SrBePH (P3m1)

SrBePH was modelled from CaBePH (P3m1) by replacing Ca by Sr.

How was it computed?
Structure relaxed by r2SCAN in the program VASP. Also run on that structure: the hybrid HSE06 (Quantum ESPRESSO).

Computing times, on virtual CPUs of a shared Intel Xeon server
Method | k-points | One run
r2SCAN (VASP) | 9×9×7 | not given
HLE17 (VASP) | 9×9×7 | not given
TASK (GPAW) | 9×9×7 | 49 s on 2 CPUs
r2SCAN0 (VASP) | 5×5×4 | not given
HSE06 (Quantum ESPRESSO) | 5×5×4 | not given
RPA@r2SCAN (VASP) | n/a | not given
HSE06+BSE (VASP) | 12×12×9 | not given
One run is the wall time to compute the 4-atom cell from scratch, at fixed geometry with those k-points, plus any analysis of its bands, orbitals and charges, which differs between methods. The time of a method with +BSE in its name includes its semilocal bands and screening, but not the run whose gap it borrows. The RPA's time for a cell covers about twenty starts of its program, on the primitive cell and several k-meshes, which count as one run.

The HSE06 k-mesh misses a band edge, which was reached by a step of 0.21 eV along the r2SCAN bands. The formation energy's elemental references include orthorhombic P. A mobility here is the drift mobility that phonons alone allow, with no impurities, defects or alloy disorder; a Hall mobility can be 0.6 to 2 times that. It is from the Boltzmann equation at the r2SCAN geometry, with bands fitted to a separate HSE06 run and spin–orbit coupling added. The phonons and couplings are PBEsol's, as the program for them takes no meta-GGA. The phonons are adjusted to match the speeds of sound and zone-centre vibrations of r2SCAN (VASP), and PBEsol's permittivity is lowered by a rule tuned to measured ones. In tests with r2SCAN the mobility was 0.7 to 1.2 times the highest measured one for the purest crystals (Si, Ge, GaAs and InP). Across 33 crystals this ratio was typically 1.3, as it was with PBEsol, and between 0.8 and 5 in four cases out of five. A change of under about 10% can be numerical.

What does the calculation predict?
Band gap (eV): r2SCAN gives 1.73, HSE06 gives 2.12
Formation energy (eV/atom): r2SCAN gives −0.865
Volume per atom (Å³): r2SCAN gives 15.35
Electron mobility at 300 K (mean over directions), in cm²/(V s): r2SCAN gives 69.4

In r2SCAN the gap is indirect; the valence edge is mainly P p and H s; the conduction edge is mainly Sr d and Be p. r2SCAN0 typically makes a semiconductor's gap 0.7 eV too wide. The hybrid r2SCAN0 in the program VASP disagrees on the band gap, giving 2.97 eV. Excitons were added by the Bethe-Salpeter equation (HSE06+BSE, in VASP), on r2SCAN bands moved rigidly to the gap of HSE06. The equation's k-mesh and limited bands can put its refractive index 5% off, or 10% near the absorption edge. HSE06's gap is often 1 to 3 eV too narrow in a wide-gap crystal, and about 1 eV in a thin film, which puts the excitons too low by as much, and an index up to 15% too high. In HSE06+BSE, the mean refractive index at 589 nm is 3.18.

What is known of its stability?
At 0 K, r2SCAN finds no imaginary vibration at the zone centre. The RPA's numerical error is about 5 meV per atom in a crystal with a clear gap and 15 in one without, or at times three times that, so it doesn't resolve smaller differences. In RPA@r2SCAN (VASP), at the r2SCAN geometry, this crystal's formation energy from the elements is −0.876 eV/atom.

Where are the atoms?
The crystal is trigonal (P3m1). Its primitive cell in JSON:
{"lattice_angstrom": [[3.9, 0.0, 0.0], [-1.95, 3.3775, 0.0], [0.0, 0.0, 4.6613]], "species": ["H", "Be", "P", "Sr"], "fractional": [[0.3333, 0.6667, 0.1249], [0.3333, 0.6667, 0.439], [0.6667, 0.3333, 0.5291], [0.0, 0.0, 0.9938]]}